Relaxed structures: TiWO5

Hydrostatic pressure was applied to TiWO5. The atoms and the lattice relaxed at each pressure.

TiWO5 (I4mm), at 3 GPa, relaxed in PBE:
{"group": "I4mm", "cell": {"a": 5.146, "c": 9.127}, "sites": [["O", "2a", 0, 0, 0.9983], ["O", "8c", 0.2476, 0.2476, 0.7497], ["Ti", "2a", 0, 0, 0.2021], ["W", "2a", 0, 0, 0.801]]}

TiWO5 (I4mm), at 6 GPa, relaxed in PBE:
{"group": "I4mm", "cell": {"a": 5.134, "c": 8.969}, "sites": [["O", "2a", 0, 0, 0.9994], ["O", "8c", 0.2476, 0.2476, 0.7491], ["Ti", "2a", 0, 0, 0.2045], ["W", "2a", 0, 0, 0.7998]]}

TiWO5 (I4mm), at 9 GPa, relaxed in PBE:
{"group": "I4mm", "cell": {"a": 5.127, "c": 8.793}, "sites": [["O", "2a", 0, 0, 0.0007], ["O", "8c", 0.2476, 0.2476, 0.7483], ["Ti", "2a", 0, 0, 0.2078], ["W", "2a", 0, 0, 0.7984]]}

TiWO5 (I4mm), at 12 GPa, relaxed in PBE:
{"group": "I4mm", "cell": {"a": 5.127, "c": 8.583}, "sites": [["O", "2a", 0, 0, 0.0023], ["O", "8c", 0.2474, 0.2474, 0.7471], ["Ti", "2a", 0, 0, 0.2128], ["W", "2a", 0, 0, 0.7966]]}
